RbNa2Cu3P2 (R-3m)

The starting structure is a calculated one from the Open Quantum Materials Database.

Method
PBEsol: plane-wave DFT (GPAW), gave the structure
HSE06: hybrid DFT (VASP), relaxed for itself
PET-OMAD-S: machine-learned potential, relaxed for itself
r2SCAN: meta-GGA DFT (GPAW), relaxed for itself

Computing times, on virtual CPUs of a shared Intel Xeon server
Method | k-points | One run
PBEsol (GPAW) | 6×6×6 | 2.7 min on 2 CPUs
r2SCAN (GPAW) | 6×6×6 | 2.4 min on 6 CPUs
TASK (VASP) | 6×6×6 | not given
DD-r2SCANH (VASP) | 3×3×3 | not given
HSE06 (VASP) | 3×3×3 | not given
PET-OMAD-S | n/a | under 1 s on 1 CPU
One run is the wall time to compute the 8-atom cell from scratch, at fixed geometry with those k-points, plus any analysis of its bands, orbitals and charges, which differs between methods. One run of DD-r2SCANH (VASP) leaves out the run for its permittivity. Semilocal runs correct the energies, forces and stresses of HSE06 (VASP) for a coarse k-mesh, and a single run's time leaves them out.

The formation energy's elemental references include orthorhombic P. The HSE06 k-mesh is coarse, which can put its gap about 0.05 eV off.

Properties
Band gap (eV): PBEsol gives 0.48, HSE06 gives 1.42, r2SCAN gives 0.74
Formation energy (eV/atom): PBEsol gives −0.321, HSE06 gives −0.406, PET-OMAD-S gives −0.317
Volume per atom (Å³): PBEsol gives 19.92, HSE06 gives 20.81, PET-OMAD-S gives 19.70, r2SCAN gives 20.38
Bulk modulus (GPa): PBEsol gives 36, PET-OMAD-S gives 37, r2SCAN gives 35
Harmonic-mean electron mass (m_e): PBEsol gives 0.166, HSE06 gives 0.328
Harmonic-mean hole mass (m_e): PBEsol gives 0.26, HSE06 gives 0.44
Shear modulus (GPa): PBEsol gives 23, PET-OMAD-S gives 24, r2SCAN gives 22

In PBEsol the gap is direct; the valence edge is mainly Cu d; the conduction edge is mainly Cu p.

Stability
At 0 K, PBEsol finds no imaginary vibration at the zone centre.

Structure
{"space_group": "R-3m (No. 166, hexagonal axes)", "abc_angstrom": [5.3, 5.3, 19.652], "angles": [90, 90, 120], "sites": [["Na", "6c", 0, 0, 0.4127], ["P", "6c", 0, 0, 0.2503], ["Cu", "9d", 0, 0.5, 0.5], ["Rb", "3a", 0, 0, 0]]}